Relaxed structures: Cu3VSe2Te2

The Se and Te atoms of Cu3VSe2Te2 were arranged in different patterns on the sites that they share. All patterns used one cell of 16 atoms with 8 of these sites, and the atoms and the lattice relaxed.

Cu3VSe2Te2 (Cmm2), Cmm2 order, relaxed in HSE06 (VASP):
{"group": "Cmm2", "cell": {"a": 8.055, "b": 8.411, "c": 5.811}, "sites": [["Cu", "2a", 0, 0, 0.997], ["Cu", "4c", 0.25, 0.25, 0.484], ["Se", "4e", 0, 0.225, 0.2575], ["Te", "4d", 0.2425, 0.5, 0.7388], ["V", "2a", 0, 0, 0.4872]]}

Cu3VSe2Te2 (Cmm2), Cmm2 order, relaxed in PBEsol (GPAW):
{"group": "Cmm2", "cell": {"a": 7.894, "b": 8.157, "c": 5.653}, "sites": [["Cu", "2a", 0, 0, 0.9968], ["Cu", "4c", 0.25, 0.25, 0.4833], ["Se", "4e", 0, 0.2355, 0.2479], ["Te", "4d", 0.2344, 0.5, 0.7487], ["V", "2a", 0, 0, 0.4881]]}

Cu3VSe2Te2 (I-4m2), relaxed in PBEsol (GPAW):
{"group": "I-4m2", "cell": {"a": 8.011, "c": 11.312}, "sites": [["Cu", "2a", 0, 0, 0], ["Cu", "2b", 0, 0, 0.5], ["Cu", "8h", 0.2435, 0.2565, 0.25], ["Se", "8i", 0, 0.2396, 0.3712], ["Te", "8i", 0, 0.2623, 0.8796], ["V", "4e", 0, 0, 0.2509]]}

Cu3VSe2Te2 (I-4m2), relaxed in r2SCAN (VASP):
{"group": "I-4m2", "cell": {"a": 8.126, "c": 11.48}, "sites": [["Cu", "2a", 0, 0, 0], ["Cu", "2b", 0, 0, 0.5], ["Cu", "8h", 0.2433, 0.2567, 0.75], ["Se", "8i", 0, 0.2357, 0.6311], ["Te", "8i", 0, 0.258, 0.1222], ["V", "4e", 0, 0, 0.2509]]}

Cu3VSe2Te2 (R3m), relaxed in PBEsol (GPAW):
{"group": "R3m", "cell": {"a": 8.024, "c": 19.565}, "sites": [["Cu", "9b", 0.0006, 0.5003, 0.4995], ["Cu", "9b", 0.1676, 0.3352, 0.3269], ["Se", "3a", 0, 0, 0.6257], ["Se", "9b", 0.1741, 0.3481, 0.9541], ["Te", "3a", 0, 0, 0.1158], ["Te", "9b", 0.0153, 0.5076, 0.123], ["V", "3a", 0, 0, 0.2469], ["V", "3a", 0, 0, 0.746]]}

Cu3VSe2Te2 (R3m), relaxed in r2SCAN (VASP):
{"group": "R3m", "cell": {"a": 8.144, "c": 19.834}, "sites": [["Cu", "9b", 0.0018, 0.5009, 0.4996], ["Cu", "9b", 0.1667, 0.3334, 0.3268], ["Se", "3a", 0, 0, 0.8654], ["Se", "9b", 0.0202, 0.5101, 0.8732], ["Te", "3a", 0, 0, 0.3755], ["Te", "9b", 0.1713, 0.3426, 0.7039], ["V", "3a", 0, 0, 0.2462], ["V", "3a", 0, 0, 0.7471]]}
